Crystal record: La3GeN3O2 (Fmm2)

The starting structure is that of La3SiN3O2 (Fmm2), with Si replaced by Ge.

VASP relaxed the cell in r2SCAN, with PBE PAW potentials (N, O, Ge_d, La), a 520 eV cutoff, Gaussian smearing of 0.02 eV. That geometry also served for the hybrid HSE06@PBE (GPAW). A copy was also relaxed with PBEsol (VASP) and the machine-learned potential MACE-MPA-0.

Computing times, on virtual CPUs of a shared Intel Xeon server
Method | k-points | One run
r2SCAN (VASP) | 4×4×4 | not given
PBEsol (VASP) | 4×4×4 | not given
revTPSS (VASP) | 4×4×4 | not given
HSE06@PBE (GPAW) | 2×2×2 | 8.9 min on 6 CPUs
MACE-MPA-0 | n/a | under 1 s on 1 CPU
One run is the wall time to compute the 18-atom cell from scratch, at fixed geometry with those k-points, plus any analysis of its bands, orbitals and charges, which differs between methods.

The crystal is orthorhombic, Fmm2 (No. 42), with a = 9.707 Å, b = 11.470 Å, c = 9.551 Å. Its sites are N 8c (0, 0.1464, 0.147), 16e (0.352, 0.1473, 0.001); O 8d (0.258, 0, 0.251), 8c (0, 0.3525, 0.354); Ge 8c (0, 0.2532, 0.005); La 4a (0, 0, 0.324), 4a (0, 0, 0.670), 8d (0.177, 0, 0.001), 8b (1/4, 1/4, 0.244). Ge has 3 N at 1.83 to 1.84 and 1 O at 1.88 Å.

Property | Method and value
Band gap (eV) | r2SCAN gives 2.30, HSE06@PBE gives 3.29, PBEsol gives 1.94
Formation energy (eV/atom) | r2SCAN gives −2.081, PBEsol gives −1.932, MACE-MPA-0 gives −1.876
Volume per atom (Å³) | r2SCAN gives 14.77, PBEsol gives 14.40, MACE-MPA-0 gives 14.89
Harmonic-mean electron mass (m_e) | r2SCAN gives 0.905, PBEsol gives 0.807
Harmonic-mean hole mass (m_e) | r2SCAN gives 1.12, PBEsol gives 1.10

In r2SCAN the gap is indirect; the valence edge is mainly N p; the conduction edge is mainly La d and La f.

At 0 K, MACE-MPA-0 finds it unstable, with imaginary vibration at the zone centre (down to 70i cm⁻¹).